Relaxed structures: Sc4AlInN6

In Sc4AlInN6, every In atom was replaced by Ga or Y. Each began in the structure of Sc4AlInN6, and the atoms and the lattice relaxed within its symmetry.

Sc4AlGaN6 (C2), held on the lattice of Sc4AlInN6, relaxed in PBE:
{"group": "C2", "cell": {"a": 5.508, "b": 9.542, "c": 5.467, "beta": 109.65}, "sites": [["Al", "2a", 0, 0.3346, 0], ["Ga", "2a", 0, 0.666, 0], ["N", "4c", 0.2407, 0.4954, 0.2418], ["N", "4c", 0.2429, 0.3321, 0.7577], ["N", "4c", 0.2446, 0.1717, 0.2449], ["Sc", "2a", 0, 0.9999, 0], ["Sc", "2b", 0, 0.1684, 0.5], ["Sc", "2b", 0, 0.5001, 0.5], ["Sc", "2b", 0, 0.8324, 0.5]]}
